Relaxed structures: In5GaN6

One point defect at a time was put into In5GaN6: N vacancy (site 1 of 6); N vacancy (site 5 of 6); In vacancy (site 3 of 5). The perfect cell has 36 atoms. Its lattice was held, and the atoms relaxed.

In5GaN6 (Cm), relaxed in r2SCAN:
{"group": "Cm", "cell": {"a": 12.813, "b": 3.481, "c": 8.26, "beta": 104.79}, "sites": [["Ga", "2a", 0.2812, 0, 0.0571], ["In", "2a", 0.0587, 0.5, 0.1081], ["In", "2a", 0.1134, 0.5, 0.7268], ["In", "2a", 0.2224, 0, 0.439], ["In", "2a", 0.3856, 0.5, 0.7844], ["In", "2a", 0.4413, 0.5, 0.3834], ["N", "2a", 0.0126, 0, 0.6533], ["N", "2a", 0.0699, 0, 0.2607], ["N", "2a", 0.1966, 0.5, 0.9941], ["N", "2a", 0.2375, 0.5, 0.5937], ["N", "2a", 0.3433, 0, 0.2988], ["N", "2a", 0.3975, 0, 0.9407]]}

In5GaN6 (Cm), relaxed in PBEsol:
{"group": "Cm", "cell": {"a": 12.793, "b": 3.471, "c": 8.247, "beta": 104.87}, "sites": [["Ga", "2a", 0.2809, 0, 0.0569], ["In", "2a", 0.0587, 0.5, 0.1078], ["In", "2a", 0.1135, 0.5, 0.7268], ["In", "2a", 0.2225, 0, 0.439], ["In", "2a", 0.3859, 0.5, 0.7842], ["In", "2a", 0.4415, 0.5, 0.3836], ["N", "2a", 0.0125, 0, 0.6533], ["N", "2a", 0.0699, 0, 0.2608], ["N", "2a", 0.1963, 0.5, 0.9941], ["N", "2a", 0.2374, 0.5, 0.5938], ["N", "2a", 0.3433, 0, 0.2992], ["N", "2a", 0.3974, 0, 0.9406]]}

In5GaN6 (Cm), relaxed in r2SCAN+rVV10:
{"group": "Cm", "cell": {"a": 12.779, "b": 3.47, "c": 8.238, "beta": 104.79}, "sites": [["Ga", "2a", 0.2811, 0, 0.057], ["In", "2a", 0.0588, 0.5, 0.1079], ["In", "2a", 0.1135, 0.5, 0.7269], ["In", "2a", 0.2224, 0, 0.4389], ["In", "2a", 0.3857, 0.5, 0.7845], ["In", "2a", 0.4413, 0.5, 0.3835], ["N", "2a", 0.0125, 0, 0.6533], ["N", "2a", 0.0699, 0, 0.2607], ["N", "2a", 0.1967, 0.5, 0.9941], ["N", "2a", 0.2374, 0.5, 0.5937], ["N", "2a", 0.3433, 0, 0.2987], ["N", "2a", 0.3975, 0, 0.9408]]}

A neutral N vacancy (site 1 of 6) in In5GaN6 (Cm), 36-atom cell, relaxed in r2SCAN:
35
Lattice="-2.1104 0 7.9857 -6.4066 -5.2208 -0.0015 6.4066 -5.2208 0.0015" pbc="T T T"
Ga 3.472 -6.963 0.455
Ga -2.931 -5.221 0.456
Ga 3.472 -3.478 0.455
In 0.532 -8.7 0.861
In 0.517 -5.221 0.858
In 0.532 -1.741 0.861
N 0.356 -6.954 2.103
N -6.048 -5.221 2.074
N 0.356 -3.488 2.103
N -2.647 -8.708 2.392
N -2.637 -5.221 2.385
N -2.647 -1.734 2.392
In 4.867 -5.221 3.048
In -1.566 -6.962 3.068
In -1.566 -3.48 3.068
In 1.928 -6.89 3.546
In -4.477 -5.221 3.502
In 1.928 -3.552 3.546
N -4.616 -6.987 4.734
N -4.616 -3.455 4.734
N -1.197 -6.942 5.22
N -7.656 -5.221 5.212
N -1.197 -3.499 5.22
In -0.088 -8.704 5.806
In -0.027 -5.221 5.79
In -0.088 -1.738 5.806
In 3.221 -5.221 6.209
In -3.114 -6.956 6.264
In -3.114 -3.486 6.264
N -3.308 -8.715 7.499
N -3.305 -5.221 7.513
N -3.308 -1.727 7.499
N -5.985 -6.961 7.937
N 0.424 -5.221 7.932
N -5.985 -3.48 7.937

A neutral N vacancy (site 1 of 6) in In5GaN6 (Cm), 36-atom cell, relaxed in PBEsol:
35
Lattice="-2.1125 0 7.9714 -6.3967 -5.2065 0.0028 6.3967 -5.2065 -0.0028" pbc="T T T"
Ga 3.462 -6.944 0.451
Ga -2.929 -5.207 0.456
Ga 3.462 -3.469 0.451
In 0.531 -8.677 0.858
In 0.517 -5.207 0.853
In 0.531 -1.736 0.858
N 0.353 -6.934 2.099
N -6.041 -5.207 2.075
N 0.353 -3.479 2.099
N -2.648 -8.685 2.394
N -2.635 -5.207 2.384
N -2.648 -1.728 2.394
In 4.858 -5.207 3.041
In -1.565 -6.943 3.063
In -1.565 -3.47 3.063
In 1.922 -6.867 3.542
In -4.471 -5.207 3.499
In 1.922 -3.546 3.542
N -4.613 -6.968 4.73
N -4.613 -3.445 4.73
N -1.196 -6.922 5.209
N -7.649 -5.207 5.207
N -1.196 -3.491 5.209
In -0.091 -8.68 5.795
In -0.021 -5.207 5.772
In -0.091 -1.733 5.795
In 3.213 -5.207 6.192
In -3.108 -6.936 6.252
In -3.108 -3.477 6.252
N -3.309 -8.69 7.486
N -3.306 -5.207 7.499
N -3.309 -1.723 7.486
N -5.985 -6.942 7.926
N 0.416 -5.207 7.913
N -5.985 -3.471 7.926

A neutral N vacancy (site 1 of 6) in In5GaN6 (Cm), 36-atom cell, relaxed in r2SCAN+rVV10:
35
Lattice="-2.105 0 7.965 -6.3894 -5.2055 -0.0013 6.3894 -5.2055 0.0013" pbc="T T T"
Ga 3.461 -6.943 0.454
Ga -2.924 -5.206 0.455
Ga 3.461 -3.468 0.454
In 0.531 -8.674 0.858
In 0.517 -5.206 0.853
In 0.531 -1.737 0.858
N 0.356 -6.933 2.099
N -6.031 -5.206 2.068
N 0.356 -3.478 2.099
N -2.643 -8.683 2.387
N -2.63 -5.206 2.378
N -2.643 -1.728 2.387
In 4.855 -5.206 3.039
In -1.564 -6.942 3.06
In -1.564 -3.469 3.06
In 1.922 -6.862 3.542
In -4.464 -5.206 3.494
In 1.922 -3.549 3.542
N -4.604 -6.968 4.721
N -4.604 -3.443 4.721
N -1.192 -6.921 5.206
N -7.639 -5.206 5.198
N -1.192 -3.49 5.206
In -0.088 -8.679 5.791
In -0.018 -5.206 5.77
In -0.088 -1.732 5.791
In -3.104 -6.935 6.248
In 3.206 -5.206 6.188
In -3.104 -3.476 6.248
N -3.3 -8.69 7.479
N -3.298 -5.206 7.494
N -3.3 -1.721 7.479
N -5.968 -6.941 7.916
N 0.423 -5.206 7.91
N -5.968 -3.47 7.916

A neutral N vacancy (site 5 of 6) in In5GaN6 (Cm), 36-atom cell, relaxed in r2SCAN:
35
Lattice="-2.1104 0 7.9857 -6.4066 -5.2208 -0.0015 6.4066 -5.2208 0.0015" pbc="T T T"
Ga -2.912 -5.215 0.451
Ga 3.494 -3.486 0.452
Ga 3.191 -6.961 0.557
In 0.545 -1.74 0.774
In 0.474 -8.726 0.869
In 0.474 -5.196 0.869
N 0.353 -6.961 2.071
N -6.056 -5.26 2.066
N 0.35 -3.441 2.067
N -2.624 -8.709 2.376
N -2.624 -5.213 2.376
N -2.651 -1.74 2.373
In -1.565 -6.961 3.066
In 4.852 -5.228 3.064
In -1.555 -3.473 3.062
In 1.899 -6.961 3.539
In -4.465 -5.214 3.504
In 1.941 -3.487 3.506
N -4.577 -6.961 4.721
N 1.823 -5.225 4.778
N -4.583 -3.477 4.776
N -1.205 -6.961 5.216
N -7.606 -5.232 5.207
N -1.2 -3.469 5.209
In -0.079 -8.706 5.794
In -0.079 -5.216 5.794
In -0.035 -1.74 5.782
In -3.107 -6.961 6.262
In 3.328 -5.356 6.321
In -3.078 -3.346 6.319
N -3.306 -8.753 7.479
N -3.306 -5.169 7.479
N -5.932 -6.961 7.919
N 0.398 -5.223 7.941
N -6.009 -3.479 7.939

A neutral N vacancy (site 5 of 6) in In5GaN6 (Cm), 36-atom cell, relaxed in PBEsol:
35
Lattice="-2.1125 0 7.9714 -6.3967 -5.2065 0.0028 6.3967 -5.2065 -0.0028" pbc="T T T"
Ga 3.484 -3.476 0.448
Ga 3.204 -6.942 0.544
Ga -2.913 -5.201 0.451
In 0.537 -1.736 0.769
In 0.476 -8.699 0.864
In 0.476 -5.185 0.864
N 0.349 -6.942 2.07
N -6.05 -5.244 2.065
N 0.347 -3.433 2.062
N -2.624 -8.685 2.377
N -2.624 -5.199 2.377
N -2.645 -1.736 2.374
In -1.563 -6.942 3.062
In 4.844 -5.213 3.056
In -1.553 -3.465 3.059
In 1.898 -6.942 3.529
In -4.46 -5.2 3.501
In 1.936 -3.477 3.498
N -4.576 -6.942 4.717
N 1.816 -5.211 4.769
N -4.58 -3.466 4.772
N -1.208 -6.942 5.206
N -7.6 -5.217 5.203
N -1.203 -3.46 5.201
In -0.082 -8.682 5.783
In -0.082 -5.202 5.783
In -0.04 -1.736 5.771
In -3.103 -6.942 6.249
In 3.321 -5.339 6.307
In -3.075 -3.338 6.31
N -3.306 -8.727 7.468
N -3.306 -5.157 7.468
N -5.937 -6.942 7.908
N 0.391 -5.207 7.923
N -6.006 -3.471 7.926

A neutral N vacancy (site 5 of 6) in In5GaN6 (Cm), 36-atom cell, relaxed in r2SCAN+rVV10:
35
Lattice="-2.105 0 7.965 -6.3894 -5.2055 -0.0013 6.3894 -5.2055 0.0013" pbc="T T T"
Ga -2.907 -5.201 0.449
Ga 3.199 -6.941 0.545
Ga 3.483 -3.475 0.45
In 0.537 -1.735 0.768
In 0.475 -8.699 0.864
In 0.475 -5.182 0.864
N 0.351 -6.941 2.066
N -6.041 -5.245 2.06
N 0.348 -3.431 2.061
N -2.617 -8.684 2.369
N -2.617 -5.197 2.369
N -2.642 -1.735 2.364
In -1.561 -6.941 3.058
In 4.838 -5.213 3.058
In -1.551 -3.463 3.057
In 1.896 -6.941 3.527
In -4.453 -5.198 3.495
In 1.937 -3.477 3.497
N -4.565 -6.941 4.709
N 1.819 -5.21 4.767
N -4.57 -3.466 4.765
N -1.202 -6.941 5.202
N -7.591 -5.218 5.197
N -1.202 -3.458 5.198
In -0.08 -8.683 5.779
In -0.08 -5.199 5.779
In -0.034 -1.735 5.768
In -3.098 -6.941 6.246
In 3.315 -5.346 6.311
In -3.074 -3.33 6.31
N -3.298 -8.728 7.46
N -3.298 -5.153 7.46
N -5.918 -6.941 7.9
N 0.399 -5.206 7.919
N -5.99 -3.47 7.917

A neutral In vacancy (site 3 of 5) in In5GaN6 (Cm), 36-atom cell, spin-polarized, relaxed in r2SCAN:
35
Lattice="-2.1104 0 7.9857 -6.4066 -5.2208 -0.0015 6.4066 -5.2208 0.0015" pbc="T T T"
Ga 3.476 -6.941 0.4
Ga 3.476 -3.501 0.4
Ga -2.947 -5.221 0.477
In 0.497 -8.656 0.837
In 0.497 -1.786 0.837
In 0.513 -5.221 0.869
N -5.856 -5.221 1.958
N 0.349 -6.95 2.098
N 0.349 -3.491 2.098
N -2.741 -8.53 2.299
N -2.741 -1.912 2.299
N -2.64 -5.221 2.411
In -1.537 -6.961 3.09
In -1.537 -3.481 3.09
In 1.937 -6.932 3.522
In 1.937 -3.51 3.522
In -4.485 -5.221 3.56
N -4.611 -6.982 4.745
N -4.611 -3.459 4.745
N 1.786 -5.221 4.762
N -1.221 -6.954 5.232
N -1.221 -3.488 5.232
N -7.56 -5.221 5.418
In -0.081 -8.702 5.795
In -0.086 -5.221 5.806
In -0.081 -1.74 5.795
In 3.33 -5.221 6.243
In -3.126 -6.957 6.27
In -3.126 -3.485 6.27
N -3.313 -8.703 7.495
N -3.316 -5.221 7.524
N -3.313 -1.739 7.495
N 0.404 -5.221 7.93
N -5.989 -6.978 7.952
N -5.989 -3.463 7.952

A neutral In vacancy (site 3 of 5) in In5GaN6 (Cm), 36-atom cell, spin-polarized, relaxed in PBEsol:
35
Lattice="-2.1125 0 7.9714 -6.3967 -5.2065 0.0028 6.3967 -5.2065 -0.0028" pbc="T T T"
Ga 3.469 -6.92 0.422
Ga 3.469 -3.493 0.422
Ga -2.95 -5.207 0.471
In 0.491 -8.647 0.848
In 0.491 -1.766 0.848
In 0.512 -5.207 0.859
N -5.865 -5.207 1.97
N 0.35 -6.929 2.09
N 0.35 -3.484 2.09
N -2.717 -8.533 2.311
N -2.717 -1.88 2.311
N -2.632 -5.207 2.403
In -1.539 -6.958 3.071
In -1.539 -3.455 3.071
In 1.952 -6.913 3.496
In -4.481 -5.207 3.538
In 1.952 -3.5 3.496
N -4.61 -6.963 4.733
N 1.775 -5.207 4.746
N -4.61 -3.45 4.733
N -1.228 -6.934 5.213
N -1.228 -3.479 5.213
N -7.554 -5.207 5.473
In -0.076 -8.657 5.781
In -0.094 -5.207 5.787
In -0.076 -1.756 5.781
In 3.29 -5.207 6.241
In -3.125 -6.938 6.254
In -3.125 -3.475 6.254
N -3.315 -8.674 7.485
N -3.319 -5.207 7.506
N -3.315 -1.739 7.485
N -5.992 -6.954 7.932
N 0.396 -5.207 7.908
N -5.992 -3.459 7.932

A neutral In vacancy (site 3 of 5) in In5GaN6 (Cm), 36-atom cell, spin-polarized, relaxed in r2SCAN+rVV10:
35
Lattice="-2.105 0 7.965 -6.3894 -5.2055 -0.0013 6.3894 -5.2055 0.0013" pbc="T T T"
Ga 3.467 -6.918 0.399
Ga 3.467 -3.493 0.399
Ga -2.941 -5.206 0.477
In 0.492 -8.63 0.838
In 0.492 -1.781 0.838
In 0.511 -5.206 0.866
N -5.854 -5.206 1.961
N 0.351 -6.929 2.096
N 0.351 -3.482 2.096
N -2.722 -8.517 2.296
N -2.722 -1.894 2.296
N -2.635 -5.206 2.407
In -1.531 -6.942 3.086
In -1.531 -3.47 3.086
In 1.939 -6.909 3.513
In 1.939 -3.503 3.513
In -4.478 -5.206 3.552
N -4.599 -6.964 4.733
N -4.599 -3.447 4.733
N 1.778 -5.206 4.753
N -1.219 -6.933 5.222
N -1.219 -3.478 5.222
N -7.546 -5.206 5.355
In -0.084 -8.679 5.777
In -0.087 -5.206 5.794
In -0.084 -1.732 5.777
In 3.326 -5.206 6.219
In -3.119 -6.936 6.255
In -3.119 -3.475 6.255
N -3.304 -8.68 7.474
N -3.309 -5.206 7.508
N -3.304 -1.731 7.474
N -5.975 -6.956 7.932
N 0.403 -5.206 7.912
N -5.975 -3.455 7.932
